Relaxed structures: Ti3Mo2Si3

The amount of Sn in Ti3Mo2Si3 was varied, by putting it in place of one Si atom (site 4 of 4) in cells of 32 and 16 atoms. In each cell the atoms and the lattice relaxed.

Ti3Mo2Si3 (Amm2), relaxed in r2SCAN:
{"group": "Amm2", "cell": {"a": 5.029, "b": 12.636, "c": 7.421}, "sites": [["Mo", "2a", 0, 0, 0.632], ["Mo", "2b", 0.5, 0, 0.1518], ["Mo", "4e", 0.5, 0.1315, 0.7552], ["Si", "2a", 0, 0, 0.2816], ["Si", "2b", 0.5, 0, 0.4992], ["Si", "4d", 0, 0.1989, 0.6845], ["Si", "4e", 0.5, 0.1937, 0.0786], ["Ti", "4d", 0, 0.115, 0.9984], ["Ti", "8f", 0.2503, 0.1665, 0.3852]]}

Ti3Mo2Si3 (Amm2), relaxed in PBEsol:
{"group": "Amm2", "cell": {"a": 4.993, "b": 12.574, "c": 7.375}, "sites": [["Mo", "2a", 0, 0, 0.6326], ["Mo", "2b", 0.5, 0, 0.1487], ["Mo", "4e", 0.5, 0.1294, 0.7563], ["Si", "2a", 0, 0, 0.281], ["Si", "2b", 0.5, 0, 0.4969], ["Si", "4d", 0, 0.1988, 0.6849], ["Si", "4e", 0.5, 0.1946, 0.0794], ["Ti", "4d", 0, 0.1153, 0.9988], ["Ti", "8f", 0.2498, 0.1665, 0.3852]]}

Ti3Mo2Si3 (Amm2), relaxed in HSE06:
{"group": "Amm2", "cell": {"a": 5.013, "b": 12.586, "c": 7.402}, "sites": [["Mo", "2a", 0, 0, 0.6348], ["Mo", "2b", 0.5, 0, 0.1545], ["Mo", "4e", 0.5, 0.1339, 0.755], ["Si", "2a", 0, 0, 0.2823], ["Si", "2b", 0.5, 0, 0.5023], ["Si", "4d", 0, 0.1996, 0.6837], ["Si", "4e", 0.5, 0.1927, 0.0779], ["Ti", "4d", 0, 0.1128, 0.995], ["Ti", "8f", 0.251, 0.1664, 0.3854]]}

Ti3Mo2Si3 (Amm2), relaxed in HISS:
{"group": "Amm2", "cell": {"a": 4.991, "b": 12.547, "c": 7.376}, "sites": [["Mo", "2a", 0, 0, 0.6367], ["Mo", "2b", 0.5, 0, 0.1545], ["Mo", "4e", 0.5, 0.1344, 0.7551], ["Si", "2a", 0, 0, 0.2829], ["Si", "2b", 0.5, 0, 0.5025], ["Si", "4d", 0, 0.2001, 0.6833], ["Si", "4e", 0.5, 0.1926, 0.0778], ["Ti", "4d", 0, 0.1124, 0.9941], ["Ti", "8f", 0.2512, 0.1663, 0.3854]]}

Sn substituting for Si (site 4 of 4) in Ti3Mo2Si3 (Amm2), 8.33% Sn, relaxed in r2SCAN:
32
Lattice="0 0.0098 -7.4752 -5.0531 6.3628 3.7293 5.0531 6.3628 3.7293" pbc="T T T"
Ti 1.26 2.11 -4.613
Ti -1.248 2.142 -4.533
Ti 0.016 4.883 -3.733
Si 2.527 3.841 -3.167
Si -2.527 3.931 -3.139
Mo 2.527 6.225 -2.619
Mo -2.527 6.396 -2.586
Si 0.024 2.537 -2.35
Si 0.049 6.384 -1.65
Si 5.004 6.384 -1.65
Ti 1.265 4.236 -0.863
Ti -1.241 4.325 -0.894
Ti -1.26 8.473 -0.884
Ti 1.248 8.505 -0.804
Si 2.527 6.337 -0.09
Ti 0.144 1.432 -0.04
Si -2.527 6.383 0.025
Ti -0.016 11.246 -0.004
Mo 0.106 6.38 0.986
Mo 4.947 6.38 0.986
Si -0.005 3.854 1.381
Si -0.024 8.899 1.379
Mo 2.527 7.991 1.745
Mo 2.527 4.701 1.885
Mo -2.527 8.043 1.93
Mo -2.527 4.798 1.99
Ti 1.241 10.688 2.835
Ti -1.265 10.599 2.866
Ti -0.144 7.795 3.689
Si -2.527 8.849 4.331
Sn 2.527 8.802 4.287
Si 0.005 10.216 5.11

Sn substituting for Si (site 4 of 4) in Ti3Mo2Si3 (Amm2), 8.33% Sn, relaxed in PBEsol:
32
Lattice="0 0.0189 -7.4309 -5.0193 6.3175 3.6993 5.0193 6.3175 3.6993" pbc="T T T"
Ti 1.249 2.106 -4.591
Ti -1.235 2.129 -4.501
Ti 0.038 4.844 -3.708
Si 2.51 3.806 -3.145
Si -2.51 3.901 -3.123
Mo 2.51 6.195 -2.632
Mo -2.51 6.363 -2.614
Si 0.026 2.517 -2.334
Si 0.045 6.344 -1.653
Si 4.974 6.344 -1.653
Ti 1.254 4.211 -0.865
Ti -1.228 4.291 -0.898
Ti -1.249 8.424 -0.892
Ti 1.235 8.447 -0.802
Si 2.51 6.297 -0.099
Ti 0.137 1.417 -0.041
Si -2.51 6.343 -0.023
Ti -0.038 11.161 -0.009
Mo 0.072 6.333 0.961
Mo 4.947 6.333 0.961
Si -0.002 3.828 1.372
Si -0.026 8.834 1.365
Mo 2.51 7.921 1.75
Mo 2.51 4.692 1.886
Mo -2.51 7.955 1.91
Mo -2.51 4.836 1.99
Ti -1.254 10.529 2.834
Ti 1.228 10.609 2.801
Ti -0.137 7.734 3.658
Si -2.51 8.8 4.293
Sn 2.51 8.768 4.274
Si 0.002 10.145 5.072

Sn substituting for Si (site 4 of 4) in Ti3Mo2Si3 (Amm2), 8.33% Sn, relaxed in HSE06:
32
Lattice="0 -0.0038 -7.4469 -5.0313 6.358 3.7267 5.0313 6.358 3.7267" pbc="T T T"
Ti 1.256 2.092 -4.592
Ti -1.246 2.13 -4.52
Ti -0.016 4.901 -3.741
Si 2.516 3.839 -3.161
Si -2.516 3.916 -3.113
Mo 2.516 6.201 -2.588
Mo -2.516 6.373 -2.534
Si 0.02 2.545 -2.345
Si 0.047 6.37 -1.629
Si 4.985 6.37 -1.629
Ti 1.261 4.227 -0.853
Ti -1.24 4.324 -0.877
Ti -1.256 8.45 -0.865
Ti 1.246 8.488 -0.793
Ti 0.148 1.424 -0.053
Si 2.516 6.321 -0.082
Ti 0.016 11.259 -0.014
Si -2.516 6.37 0.081
Mo 0.159 6.378 1.048
Mo 4.872 6.378 1.048
Si -0.009 3.841 1.375
Si -0.02 8.904 1.381
Mo 2.516 7.981 1.736
Mo 2.516 4.676 1.867
Mo -2.516 8.063 1.939
Mo -2.516 4.73 1.99
Ti 1.24 10.682 2.85
Ti -1.261 10.585 2.874
Ti -0.148 7.782 3.673
Si -2.516 8.829 4.33
Sn 2.516 8.769 4.266
Si 0.009 10.199 5.102

Sn substituting for Si (site 4 of 4) in Ti3Mo2Si3 (Amm2), 8.33% Sn, relaxed in HISS:
32
Lattice="0 -0.005 -7.4122 -5.0081 6.3483 3.7104 5.0081 6.3483 3.7104" pbc="T T T"
Ti 1.251 2.085 -4.572
Ti -1.24 2.123 -4.501
Ti -0.028 4.892 -3.731
Si 2.504 3.832 -3.147
Si -2.504 3.904 -3.097
Mo 2.504 6.19 -2.582
Mo -2.504 6.361 -2.518
Si 0.021 2.553 -2.338
Si 0.045 6.359 -1.622
Si 4.963 6.359 -1.622
Ti 1.256 4.224 -0.85
Ti -1.235 4.319 -0.873
Ti -1.251 8.433 -0.862
Ti 1.24 8.471 -0.791
Ti 0.147 1.425 -0.059
Si 2.504 6.311 -0.092
Ti 0.028 11.24 -0.021
Si -2.504 6.359 0.091
Mo 0.195 6.371 1.086
Mo 4.813 6.371 1.086
Si -0.01 3.825 1.365
Si -0.021 8.902 1.373
Mo 2.504 7.965 1.725
Mo 2.504 4.667 1.852
Mo -2.504 8.055 1.932
Mo -2.504 4.717 1.983
Ti 1.235 10.667 2.837
Ti -1.256 10.572 2.86
Ti -0.147 7.774 3.651
Sn 2.504 8.756 4.244
Si -2.504 8.815 4.31
Si 0.01 10.173 5.076

Sn substituting for Si (site 4 of 4) in Ti3Mo2Si3 (Amm2), 16.7% Sn, relaxed in r2SCAN:
16
Lattice="5.0678 0 0 0 6.3258 3.6836 0 -6.4339 3.8678" pbc="T T T"
Mo 2.534 -0.108 1.087
Si 0 -0.012 2.095
Ti 1.235 -2.117 2.883
Ti 3.833 -2.117 2.883
Ti 1.24 2.069 2.946
Ti 3.828 2.069 2.946
Ti 0 -5.137 3.729
Si 2.534 -0.067 3.668
Ti 0 4.716 3.78
Si 2.534 3.788 4.331
Sn 2.534 -3.884 4.466
Mo 0 -0.09 4.721
Si 0 -2.593 5.222
Si 0 2.434 5.167
Mo 2.534 1.514 5.587
Mo 2.534 -1.342 5.947

Sn substituting for Si (site 4 of 4) in Ti3Mo2Si3 (Amm2), 16.7% Sn, relaxed in PBEsol:
16
Lattice="5.0289 0 0 0 6.302 3.6705 0 -6.3995 3.8366" pbc="T T T"
Mo 2.514 -0.106 1.078
Si 0 -0.008 2.083
Ti 1.225 -2.102 2.869
Ti 3.804 -2.102 2.869
Ti 1.23 2.065 2.929
Ti 3.799 2.065 2.929
Si 2.514 -0.062 3.65
Ti 0 -5.11 3.699
Ti 0 4.709 3.763
Si 2.514 3.774 4.313
Sn 2.514 -3.867 4.431
Mo 0 -0.073 4.699
Si 0 2.437 5.14
Si 0 -2.566 5.194
Mo 2.514 1.511 5.559
Mo 2.514 -1.36 5.895

Sn substituting for Si (site 4 of 4) in Ti3Mo2Si3 (Amm2), 16.7% Sn, relaxed in HSE06:
16
Lattice="5.0483 0 0 0 6.2984 3.6536 0 -6.4213 3.8626" pbc="T T T"
Mo 2.524 -0.11 1.051
Si 0 -0.018 2.086
Ti 1.23 -2.119 2.872
Ti 3.818 -2.119 2.872
Ti 1.235 2.055 2.929
Ti 3.813 2.055 2.929
Si 2.524 -0.074 3.635
Ti 0 -5.14 3.713
Ti 0 4.684 3.755
Si 2.524 3.756 4.306
Sn 2.524 -3.868 4.462
Mo 0 -0.109 4.708
Si 0 2.412 5.138
Si 0 -2.606 5.199
Mo 2.524 1.492 5.564
Mo 2.524 -1.29 5.953

Sn substituting for Si (site 4 of 4) in Ti3Mo2Si3 (Amm2), 16.7% Sn, relaxed in HISS:
16
Lattice="5.0289 0 0 0 6.2745 3.6387 0 -6.3981 3.8488" pbc="T T T"
Mo 2.514 -0.106 1.041
Si 0 -0.02 2.08
Ti 1.227 -2.114 2.86
Ti 3.802 -2.114 2.86
Ti 1.231 2.048 2.919
Ti 3.798 2.048 2.919
Si 2.514 -0.073 3.614
Ti 0 -5.117 3.704
Ti 0 4.665 3.736
Si 2.514 3.738 4.29
Sn 2.514 -3.847 4.451
Mo 0 -0.116 4.692
Si 0 2.401 5.117
Si 0 -2.608 5.173
Mo 2.514 1.484 5.55
Mo 2.514 -1.276 5.933
